Computed properties of Ga2GeS5 (Cmcm)

Ga2GeS5 was built from Ga2GeO5 (Cmcm) by replacing O by S.

Structure relaxed by r2SCAN in the program VASP. Also run on that structure: the hybrid HSE06 (VASP). Relaxed separately: PBEsol (VASP).

Computing times, on virtual CPUs of a shared Intel Xeon server
Method | k-points | One run
r2SCAN (VASP) | 6×6×2 | 5.2 min on 16 CPUs
PBEsol (VASP) | 6×6×2 | 2.9 min on 8 CPUs
HSE06 (VASP) | 3×3×1 | 3.6 min on 16 CPUs
One run is the wall time to compute the 16-atom cell from scratch, at fixed geometry with those k-points, plus any analysis of its bands, orbitals and charges, which differs between methods.

An atom moved by 0.8 Å as the cell relaxed, so its bonds may not be those that it was built with. The cell's proportions changed by 38% as it relaxed. A machine-learned potential finds that this structure, once disturbed, distorts and gains at least 105 meV per atom. The formation energy's elemental references include the S8 molecule. Optical values are for the mean permittivity over polarisations, from direct transitions, broadened by 0.1 eV or more, and lack excitons, local fields and phonons. They have a k-mesh of their own (8×8×4), which can leave them a few per cent off. For HSE06 they come from the transitions of r2SCAN, all moved by the difference between the direct gaps, which can jump by a few tenths of an eV where that gap changes its k-point or its bands. The onset of absorption is not the band gap. In tests on known crystals, it was typically 23% too low in PBEsol and 8% too low in r2SCAN, but 9% too high with the hybrid HSE06.

Band gap (eV): r2SCAN gives 1.25, HSE06 gives 1.88, PBEsol gives 0.77
Formation energy (eV/atom): r2SCAN gives −0.379, PBEsol gives −0.332
Volume per atom (Å³): r2SCAN gives 25.50, PBEsol gives 24.38
Onset of strong absorption (10 per μm), in eV: r2SCAN gives 2.20, HSE06 gives 2.80, PBEsol gives 1.81

In r2SCAN the gap is indirect; the valence edge is mainly S p; the conduction edge is mainly S p and Ge s.

The crystal is orthorhombic (Cmcm). Its primitive cell in POSCAR format:
Ga2GeS5
1.0
2.6292 -7.4793 0
2.6292 7.4793 0
0 0 10.3726
S Ga Ge
10 4 2
Direct
0.7327 0.2673 0.25
0.2673 0.7327 0.75
0.9148 0.0852 0.5931
0.0852 0.9148 0.4069
0.0852 0.9148 0.0931
0.9148 0.0852 0.9069
0.6894 0.3106 0.589
0.3106 0.6894 0.411
0.3106 0.6894 0.089
0.6894 0.3106 0.911
0.8073 0.1927 0.055
0.1927 0.8073 0.945
0.1927 0.8073 0.555
0.8073 0.1927 0.445
0.1921 0.8079 0.25
0.8079 0.1921 0.75